Relaxed structures: Dy2Pd2Cd

Films of Dy2Pd2Cd with (100) faces were cut to different thicknesses. Each has the bulk's composition, and bare surfaces. The in-plane lattice was held at the bulk's, and all atoms relaxed.

Dy2Pd2Cd (P4/mbm), spin-polarized, relaxed in PBEsol (VASP):
{"group": "P4/mbm", "cell": {"a": 7.571, "c": 3.749}, "sites": [["Cd", "2b", 0, 0, 0.5], ["Dy", "4g", 0.1707, 0.6707, 0], ["Pd", "4h", 0.1306, 0.3694, 0.5]]}

Dy2Pd2Cd (P4/mbm), spin-polarized, relaxed in PBEsol+U (our DFT code):
{"group": "P4/mbm", "cell": {"a": 7.587, "c": 3.677}, "sites": [["Cd", "2b", 0, 0, 0.5], ["Dy", "4g", 0.1719, 0.6719, 0], ["Pd", "4h", 0.1289, 0.3711, 0.5]]}

The (100) surface of Dy2Pd2Cd (P4/mbm), 3.8 Å film, spin-polarized, relaxed in PBEsol (VASP):
5
Lattice="7.5708 0 0 0 3.7489 0 0 0 15.5619" pbc="T T F"
Dy 4.805 0 6.442
Pd 2.594 1.874 7.088
Cd 0 1.874 7.781
Pd 4.976 1.874 8.474
Dy 2.766 0 9.12
